Zr3RuRh2 (P-3m1)

The starting structure is a calculated one from the Alexandria database (agm005708677).

The geometry is from r2SCAN (our DFT code, 500 eV cutoff) under symmetry constraints. Values from PBEsol (our DFT code) follow a separate relaxation.

Computing times, on virtual CPUs of a shared Intel Xeon server
Method | k-points | One run
r2SCAN (our DFT code) | 10×10×7 | 79 s on 1 CPU
PBEsol (our DFT code) | 10×10×7 | 66 s on 1 CPU
mBEEF (VASP) | 10×10×7 | not given
LAK (VASP) | 10×10×7 | not given
HSE06 (our DFT code) | 8×8×6 | 74 s on 6 CPUs
PBEsol+DMFT (w2dynamics) | 10×10×8 | not given
One run is the wall time to compute the 6-atom cell from scratch, at fixed geometry with those k-points, plus any analysis of its bands, orbitals and charges, which differs between methods. DMFT's k-points and times are for primitive cells, which can have fewer atoms, and one run covers its bands and all the iterations of its loop.

The plasma energy is the unscreened one, from the bands' slopes on the Fermi surface, which was sampled on a fine grid of its own, and not on the k-mesh. It is not the plasmon's energy, which is shifted by transitions between bands. Among metals that have been measured, Drude fits to optical data mostly come within 10% of such values for simple and noble metals. They are up to about 40% lower for transition metals and their compounds, and lower still for strongly correlated ones. The mean over directions is a root mean square. The resistivity is only the part that phonons cause in a perfect, ordered crystal, by the Boltzmann equation with harmonic phonons and no thermal expansion. In tests, half of 74 compounds measured 1.1 to 2 times r2SCAN's value, or 1.2 to 2.1 times PBEsol's, in part from their defects. A quarter measured more, carbides often several times as much, and a few about a third less than was computed. With a mean free path under about 3 nm a real metal's resistivity begins to saturate. That is left out, and may be why PBEsol puts titanium's and vanadium's about 25% high. Vanadium's is 60% high in r2SCAN, which makes its coupling too strong. The mean over directions is the inverse of the mean conductivity, and is near a polycrystal's value.

data_Zr3RuRh2
_symmetry_space_group_name_H-M 'P-3m1'
_symmetry_Int_Tables_number 164
_cell_length_a 4.633
_cell_length_b 4.633
_cell_length_c 5.66
_cell_angle_alpha 90
_cell_angle_beta 90
_cell_angle_gamma 120
loop_
_atom_site_label
_atom_site_fract_x
_atom_site_fract_y
_atom_site_fract_z
Zr1 0 0 0
Zr2 0.3333 0.6667 0.3369
Ru1 0 0 0.5
Rh1 0.6667 0.3333 0.1636

Property | Method and value
Formation energy (eV/atom) | r2SCAN gives −0.764, PBEsol gives −0.702
Volume per atom (Å³) | r2SCAN gives 17.54, PBEsol gives 17.11
Resistivity from phonons at 300 K (mean over directions), in μΩ cm | r2SCAN gives 44.4, PBEsol gives 40.5
Drude plasma energy (mean over directions), in eV | r2SCAN gives 4.89, PBEsol gives 4.94

It has no band gap in r2SCAN, and the states at the Fermi level are mainly Zr d and Rh d. It has none in HSE06 either. Dynamical mean-field theory (PBEsol+DMFT in w2dynamics; U = 4.5 eV and J = 0.67 eV on Rh d; U = 4.7 eV and J = 0.62 eV on Ru d) describes the paramagnet at 600 K. Such results depend on U and J. The paramagnet is a Fermi liquid. It has a mass enhancement of 1.1 and no large unscreened d moment.

At 0 K, r2SCAN finds no imaginary vibration in a supercell of 108 atoms, though the machine-learned potential PET-OMat-S finds almost no stiffness against one strain.